Relaxed structures: BeZnS2

Films of BeZnS2 with (010) faces were cut to different thicknesses. Each has the bulk's composition, and bare surfaces. Indices refer to the conventional cell of the ordered crystal (Pmn21). On the cubic axes of the simpler crystal in which Be and Zn aren't told apart, (010) is of the type {110}. The in-plane lattice was held at the bulk's, and all atoms relaxed.

BeZnS2 (Pmn21), relaxed in HSE06 (VASP):
{"group": "Pmn2_1", "cell": {"a": 3.615, "b": 7.291, "c": 5.132}, "sites": [["Be", "2a", 0, 0.6141, 0.9965], ["S", "2a", 0, 0.3946, 0.7268], ["S", "2a", 0, 0.8575, 0.781], ["Zn", "2a", 0, 0.1379, 0]]}

The (010) surface of BeZnS2 (Pmn21), 7.2 Å film, relaxed in HSE06 (VASP):
8
Lattice="5.1318 0 0 0 3.6151 0 0 0 18.2484" pbc="T T F"
S 1.446 1.808 6.354
Zn 0.229 0 6.886
Be 2.419 1.808 8.183
S 3.625 0 8.377
S 1.059 1.808 9.871
Be 4.985 0 10.066
Zn 2.795 1.808 11.363
S 4.012 0 11.894

The (010) surface of BeZnS2 (Pmn21), 7.2 Å film, relaxed in PBEsol (VASP):
8
Lattice="5.0972 0 0 0 3.5922 0 0 0 18.2484" pbc="T T F"
S 1.428 1.796 6.353
Zn 0.238 0 6.923
Be 2.401 1.796 8.183
S 3.599 0 8.378
S 1.051 1.796 9.87
Be 4.95 0 10.065
Zn 2.787 1.796 11.326
S 3.977 0 11.896

The (010) surface of BeZnS2 (Pmn21), 7.2 Å film, relaxed in r2SCAN (VASP):
8
Lattice="5.1261 0 0 0 3.6141 0 0 0 18.2484" pbc="T T F"
S 1.429 1.807 6.347
Zn 0.231 0 6.884
Be 2.42 1.807 8.173
S 3.631 0 8.366
S 1.068 1.807 9.883
Be 4.983 0 10.075
Zn 2.794 1.807 11.365
S 3.992 0 11.902

The (010) surface of BeZnS2 (Pmn21), 14.5 Å film, relaxed in HSE06 (VASP):
16
Lattice="5.1318 0 0 0 3.6151 0 0 0 25.4792" pbc="T T F"
S 1.504 1.808 6.33
Zn 0.281 0 6.834
Be 2.48 1.808 8.168
S 3.674 0 8.325
S 1.116 1.808 9.841
Be 5.051 0 9.945
S 3.954 0 11.713
Zn 2.51 1.808 11.716
Zn 5.076 0 13.763
S 1.388 1.808 13.766
Be 2.485 1.808 15.534
S 3.681 0 15.639
S 1.109 1.808 17.154
Be 5.046 0 17.311
Zn 2.847 1.808 18.645
S 4.07 0 19.149

The (010) surface of BeZnS2 (Pmn21), 14.5 Å film, relaxed in PBEsol (VASP):
16
Lattice="5.0972 0 0 0 3.5922 0 0 0 25.4792" pbc="T T F"
S 1.488 1.796 6.36
Zn 0.291 0 6.904
Be 2.464 1.796 8.199
S 3.649 0 8.357
S 1.113 1.796 9.871
Be 5.022 0 9.973
S 3.915 0 11.731
Zn 2.489 1.796 11.729
Zn 5.038 0 13.75
S 1.366 1.796 13.748
Be 2.473 1.796 15.506
S 3.661 0 15.608
S 1.1 1.796 17.123
Be 5.012 0 17.28
Zn 2.84 1.796 18.575
S 4.037 0 19.119

The (010) surface of BeZnS2 (Pmn21), 14.5 Å film, relaxed in r2SCAN (VASP):
16
Lattice="5.1261 0 0 0 3.6141 0 0 0 25.4792" pbc="T T F"
S 1.489 1.807 6.327
Zn 0.284 0 6.838
Be 2.482 1.807 8.165
S 3.681 0 8.318
S 1.125 1.807 9.857
Be 5.049 0 9.958
S 3.934 0 11.724
Zn 2.503 1.807 11.729
Zn 5.066 0 13.75
S 1.371 1.807 13.756
Be 2.486 1.807 15.521
S 3.688 0 15.622
S 1.118 1.807 17.161
Be 5.045 0 17.314
Zn 2.847 1.807 18.642
S 4.052 0 19.152

The (010) surface of BeZnS2 (Pmn21), 21.7 Å film, relaxed in HSE06 (VASP):
24
Lattice="5.1318 0 0 0 3.6151 0 0 0 32.7099" pbc="T T F"
S 1.521 1.808 6.295
Zn 0.298 0 6.799
Be 2.497 1.808 8.134
S 3.692 0 8.289
S 1.134 1.808 9.807
Be 5.069 0 9.909
S 3.971 0 11.676
Zn 2.527 1.808 11.687
Zn 5.099 0 13.72
S 1.409 1.808 13.741
Be 2.512 1.808 15.519
S 3.694 0 15.588
S 1.128 1.808 17.121
Be 5.078 0 17.191
S 3.975 0 18.969
Zn 2.533 1.808 18.99
Zn 5.092 0 21.023
S 1.405 1.808 21.034
Be 2.503 1.808 22.801
S 3.7 0 22.903
S 1.126 1.808 24.421
Be 5.063 0 24.576
Zn 2.864 1.808 25.911
S 4.087 0 26.415

The (010) surface of BeZnS2 (Pmn21), 21.7 Å film, relaxed in PBEsol (VASP):
24
Lattice="5.0972 0 0 0 3.5922 0 0 0 32.7099" pbc="T T F"
S 1.506 1.796 6.358
Zn 0.309 0 6.9
Be 2.482 1.796 8.197
S 3.667 0 8.353
S 1.131 1.796 9.87
Be 5.04 0 9.969
S 3.932 0 11.725
Zn 2.505 1.796 11.732
Zn 5.061 0 13.735
S 1.388 1.796 13.755
Be 2.501 1.796 15.521
S 3.674 0 15.587
S 1.125 1.796 17.123
Be 5.05 0 17.189
S 3.936 0 18.955
Zn 2.513 1.796 18.974
Zn 5.054 0 20.978
S 1.383 1.796 20.985
Be 2.491 1.796 22.741
S 3.68 0 22.84
S 1.118 1.796 24.357
Be 5.03 0 24.513
Zn 2.858 1.796 25.81
S 4.055 0 26.352

The (010) surface of BeZnS2 (Pmn21), 21.7 Å film, relaxed in r2SCAN (VASP):
24
Lattice="5.1261 0 0 0 3.6141 0 0 0 32.7099" pbc="T T F"
S 1.511 1.807 6.313
Zn 0.309 0 6.828
Be 2.504 1.807 8.149
S 3.702 0 8.302
S 1.145 1.807 9.839
Be 5.069 0 9.939
S 3.95 0 11.7
Zn 2.518 1.807 11.712
Zn 5.085 0 13.72
S 1.388 1.807 13.74
Be 2.508 1.807 15.514
S 3.695 0 15.58
S 1.132 1.807 17.13
Be 5.071 0 17.196
S 3.951 0 18.97
Zn 2.522 1.807 18.99
Zn 5.081 0 20.998
S 1.387 1.807 21.009
Be 2.506 1.807 22.771
S 3.708 0 22.871
S 1.139 1.807 24.408
Be 5.067 0 24.561
Zn 2.872 1.807 25.882
S 4.075 0 26.397
